Relaxed structures: TiN

Films of TiN with (001) faces were cut to different thicknesses. Each has the bulk's composition, and bare surfaces. The in-plane lattice was held at the bulk's, and all atoms relaxed.

The (001) surface of TiN (Fm-3m), 6.3 Å film, relaxed in PBEsol (VASP):
6
Lattice="2.9744 0 0 0 2.9744 0 0 0 17.2045" pbc="T T F"
N 0 0 6.427
Ti 1.487 1.487 6.627
Ti 0 0 8.602
N 1.487 1.487 8.602
Ti 1.487 1.487 10.577
N 0 0 10.777

The (001) surface of TiN (Fm-3m), 8.4 Å film, relaxed in PBEsol (VASP):
8
Lattice="2.9744 0 0 0 2.9744 0 0 0 19.3067" pbc="T T F"
N 0 0 6.453
Ti 1.487 1.487 6.615
Ti 0 0 8.627
N 1.487 1.487 8.582
N 0 0 10.724
Ti 1.487 1.487 10.68
Ti 0 0 12.692
N 1.487 1.487 12.854

The (001) surface of TiN (Fm-3m), 10.5 Å film, relaxed in PBEsol (VASP):
10
Lattice="2.9744 0 0 0 2.9744 0 0 0 21.4089" pbc="T T F"
N 0 0 6.433
Ti 1.487 1.487 6.609
Ti 0 0 8.597
N 1.487 1.487 8.602
N 0 0 10.704
Ti 1.487 1.487 10.704
Ti 0 0 12.812
N 1.487 1.487 12.807
Ti 1.487 1.487 14.8
N 0 0 14.975

The (001) surface of TiN (Fm-3m), 12.6 Å film, relaxed in PBEsol (VASP):
12
Lattice="2.9744 0 0 0 2.9744 0 0 0 23.5112" pbc="T T F"
N 0 0 6.439
Ti 1.487 1.487 6.618
Ti 0 0 8.617
N 1.487 1.487 8.587
N 0 0 10.728
Ti 1.487 1.487 10.673
Ti 0 0 12.838
N 1.487 1.487 12.783
N 0 0 14.924
Ti 1.487 1.487 14.894
Ti 0 0 16.893
N 1.487 1.487 17.072
